Relaxed structures: Ti2Ag

In Ti2Ag, one Ag atom in 9 was replaced by Pd, Pb or Bi. All runs used one cell of 27 atoms, in which the atoms and the lattice relaxed.

Ti2Ag (I4/mmm), relaxed in optPBE-vdW (VASP):
{"group": "I4/mmm", "cell": {"a": 2.929, "c": 12.162}, "sites": [["Ag", "2a", 0, 0, 0], ["Ti", "4e", 0, 0, 0.3271]]}

Ti2Ag (I4/mmm), relaxed in r2SCAN+SOC (our DFT code):
{"group": "I4/mmm", "cell": {"a": 2.933, "c": 11.906}, "sites": [["Ag", "2a", 0, 0, 0], ["Ti", "4e", 0, 0, 0.3285]]}

Ti2Ag (I4/mmm), relaxed in rev-vdW-DF2 (CP2K):
{"group": "I4/mmm", "cell": {"a": 2.915, "c": 12.093}, "sites": [["Ag", "2a", 0, 0, 0], ["Ti", "4e", 0, 0, 0.3274]]}

Pd substituting for Ag in Ti2Ag (I4/mmm), 1 in 9, relaxed in r2SCAN (our DFT code):
{"group": "I4/mmm", "cell": {"a": 8.823, "c": 11.758}, "sites": [["Ag", "8h", 0.1661, 0.1661, 0.5], ["Ag", "8i", 0, 0.3328, 0], ["Pd", "2a", 0, 0, 0], ["Ti", "4e", 0, 0, 0.328], ["Ti", "16m", 0.1657, 0.1657, 0.1694], ["Ti", "16n", 0, 0.3329, 0.3283]]}

Pd substituting for Ag in Ti2Ag (I4/mmm), 1 in 9, relaxed in PBEsol (our DFT code):
{"group": "I4/mmm", "cell": {"a": 8.708, "c": 11.736}, "sites": [["Ag", "8h", 0.1661, 0.1661, 0.5], ["Ag", "8i", 0, 0.3329, 0], ["Pd", "2a", 0, 0, 0], ["Ti", "4e", 0, 0, 0.3277], ["Ti", "16m", 0.1658, 0.1658, 0.1694], ["Ti", "16n", 0, 0.3329, 0.3282]]}

Pd substituting for Ag in Ti2Ag (I4/mmm), 1 in 9, relaxed in optPBE-vdW (VASP):
{"group": "I4/mmm", "cell": {"a": 8.823, "c": 11.968}, "sites": [["Ag", "8h", 0.1662, 0.1662, 0.5], ["Ag", "8i", 0, 0.3329, 0], ["Pd", "2a", 0, 0, 0], ["Ti", "4e", 0, 0, 0.3266], ["Ti", "16m", 0.1658, 0.1658, 0.1706], ["Ti", "16n", 0, 0.3329, 0.327]]}

Pd substituting for Ag in Ti2Ag (I4/mmm), 1 in 9, relaxed in r2SCAN+SOC (our DFT code):
{"group": "I4/mmm", "cell": {"a": 8.819, "c": 11.76}, "sites": [["Ag", "8h", 0.1661, 0.1661, 0.5], ["Ag", "8i", 0, 0.3328, 0], ["Pd", "2a", 0, 0, 0], ["Ti", "4e", 0, 0, 0.3281], ["Ti", "16m", 0.1657, 0.1657, 0.1694], ["Ti", "16n", 0, 0.333, 0.3283]]}

Pd substituting for Ag in Ti2Ag (I4/mmm), 1 in 9, relaxed in HSE06 (our DFT code):
{"group": "I4/mmm", "cell": {"a": 8.827, "c": 11.761}, "sites": [["Ag", "8h", 0.1662, 0.1662, 0.5], ["Ag", "8i", 0, 0.3324, 0], ["Pd", "2a", 0, 0, 0], ["Ti", "4e", 0, 0, 0.3268], ["Ti", "16m", 0.1656, 0.1656, 0.1708], ["Ti", "16n", 0, 0.3329, 0.3269]]}

Pd substituting for Ag in Ti2Ag (I4/mmm), 1 in 9, relaxed in rev-vdW-DF2 (CP2K):
{"group": "I4/mmm", "cell": {"a": 8.789, "c": 11.875}, "sites": [["Ag", "8h", 0.1659, 0.1659, 0.5], ["Ag", "8i", 0, 0.3332, 0], ["Pd", "2a", 0, 0, 0], ["Ti", "4e", 0, 0, 0.3261], ["Ti", "16m", 0.1658, 0.1658, 0.1697], ["Ti", "16n", 0, 0.3326, 0.327]]}

Pb substituting for Ag in Ti2Ag (I4/mmm), 1 in 9, relaxed in r2SCAN (our DFT code):
{"group": "I4/mmm", "cell": {"a": 8.763, "c": 12.203}, "sites": [["Ag", "8h", 0.1663, 0.1663, 0.5], ["Ag", "8i", 0, 0.3382, 0], ["Pb", "2a", 0, 0, 0], ["Ti", "4e", 0, 0, 0.3294], ["Ti", "16m", 0.1687, 0.1687, 0.1734], ["Ti", "16n", 0, 0.3329, 0.3278]]}

Pb substituting for Ag in Ti2Ag (I4/mmm), 1 in 9, relaxed in PBEsol (our DFT code):
{"group": "I4/mmm", "cell": {"a": 8.619, "c": 12.253}, "sites": [["Ag", "8h", 0.1667, 0.1667, 0.5], ["Ag", "8i", 0, 0.3381, 0], ["Pb", "2a", 0, 0, 0], ["Ti", "4e", 0, 0, 0.3302], ["Ti", "16m", 0.1681, 0.1681, 0.174], ["Ti", "16n", 0, 0.3333, 0.328]]}

Pb substituting for Ag in Ti2Ag (I4/mmm), 1 in 9, relaxed in optPBE-vdW (VASP):
{"group": "I4/mmm", "cell": {"a": 8.757, "c": 12.446}, "sites": [["Ag", "8h", 0.1663, 0.1663, 0.5], ["Ag", "8i", 0, 0.3386, 0], ["Pb", "2a", 0, 0, 0], ["Ti", "4e", 0, 0, 0.3281], ["Ti", "16m", 0.1683, 0.1683, 0.1745], ["Ti", "16n", 0, 0.333, 0.3266]]}

Pb substituting for Ag in Ti2Ag (I4/mmm), 1 in 9, relaxed in r2SCAN+SOC (our DFT code):
{"group": "I4/mmm", "cell": {"a": 8.79, "c": 12.117}, "sites": [["Ag", "8h", 0.1658, 0.1658, 0.5], ["Ag", "8i", 0, 0.3388, 0], ["Pb", "2a", 0, 0, 0], ["Ti", "4e", 0, 0, 0.3287], ["Ti", "16m", 0.1693, 0.1693, 0.1722], ["Ti", "16n", 0, 0.3324, 0.3277]]}

Pb substituting for Ag in Ti2Ag (I4/mmm), 1 in 9, relaxed in HSE06 (our DFT code):
{"group": "I4/mmm", "cell": {"a": 8.912, "c": 11.819}, "sites": [["Ag", "8h", 0.1639, 0.1639, 0.5], ["Ag", "8i", 0, 0.3388, 0], ["Pb", "2a", 0, 0, 0], ["Ti", "4e", 0, 0, 0.3231], ["Ti", "16m", 0.1712, 0.1712, 0.1709], ["Ti", "16n", 0, 0.3312, 0.3254]]}

Pb substituting for Ag in Ti2Ag (I4/mmm), 1 in 9, relaxed in rev-vdW-DF2 (CP2K):
{"group": "I4/mmm", "cell": {"a": 8.721, "c": 12.376}, "sites": [["Ag", "8h", 0.1663, 0.1663, 0.5], ["Ag", "8i", 0, 0.3388, 0], ["Pb", "2a", 0, 0, 0], ["Ti", "4e", 0, 0, 0.3284], ["Ti", "16m", 0.1687, 0.1687, 0.1742], ["Ti", "16n", 0, 0.3327, 0.3267]]}

Bi substituting for Ag in Ti2Ag (I4/mmm), 1 in 9, relaxed in r2SCAN (our DFT code):
{"group": "I4/mmm", "cell": {"a": 8.768, "c": 12.237}, "sites": [["Ag", "8h", 0.166, 0.166, 0.5], ["Ag", "8i", 0, 0.3399, 0], ["Bi", "2a", 0, 0, 0], ["Ti", "4e", 0, 0, 0.3289], ["Ti", "16m", 0.1693, 0.1693, 0.1734], ["Ti", "16n", 0, 0.3325, 0.3275]]}

Bi substituting for Ag in Ti2Ag (I4/mmm), 1 in 9, relaxed in PBEsol (our DFT code):
{"group": "I4/mmm", "cell": {"a": 8.621, "c": 12.281}, "sites": [["Ag", "8h", 0.1662, 0.1662, 0.5], ["Ag", "8i", 0, 0.3396, 0], ["Bi", "2a", 0, 0, 0], ["Ti", "4e", 0, 0, 0.3292], ["Ti", "16m", 0.169, 0.169, 0.1736], ["Ti", "16n", 0, 0.3326, 0.3276]]}

Bi substituting for Ag in Ti2Ag (I4/mmm), 1 in 9, relaxed in optPBE-vdW (VASP):
{"group": "I4/mmm", "cell": {"a": 8.757, "c": 12.491}, "sites": [["Ag", "8h", 0.1659, 0.1659, 0.5], ["Ag", "8i", 0, 0.3402, 0], ["Bi", "2a", 0, 0, 0], ["Ti", "4e", 0, 0, 0.3269], ["Ti", "16m", 0.1692, 0.1692, 0.1742], ["Ti", "16n", 0, 0.3323, 0.3261]]}

Bi substituting for Ag in Ti2Ag (I4/mmm), 1 in 9, relaxed in r2SCAN+SOC (our DFT code):
{"group": "I4/mmm", "cell": {"a": 8.79, "c": 12.169}, "sites": [["Ag", "8h", 0.1659, 0.1659, 0.5], ["Ag", "8i", 0, 0.3404, 0], ["Bi", "2a", 0, 0, 0], ["Ti", "4e", 0, 0, 0.3287], ["Ti", "16m", 0.1697, 0.1697, 0.1727], ["Ti", "16n", 0, 0.3321, 0.3275]]}

Bi substituting for Ag in Ti2Ag (I4/mmm), 1 in 9, relaxed in HSE06 (our DFT code):
{"group": "I4/mmm", "cell": {"a": 8.857, "c": 12.002}, "sites": [["Ag", "8h", 0.1661, 0.1661, 0.5], ["Ag", "8i", 0, 0.3386, 0], ["Bi", "2a", 0, 0, 0], ["Ti", "4e", 0, 0, 0.3275], ["Ti", "16m", 0.1695, 0.1695, 0.1741], ["Ti", "16n", 0, 0.3326, 0.3265]]}

Bi substituting for Ag in Ti2Ag (I4/mmm), 1 in 9, relaxed in rev-vdW-DF2 (CP2K):
{"group": "I4/mmm", "cell": {"a": 8.725, "c": 12.416}, "sites": [["Ag", "8h", 0.1659, 0.1659, 0.5], ["Ag", "8i", 0, 0.3408, 0], ["Bi", "2a", 0, 0, 0], ["Ti", "4e", 0, 0, 0.3274], ["Ti", "16m", 0.1697, 0.1697, 0.174], ["Ti", "16n", 0, 0.332, 0.3263]]}
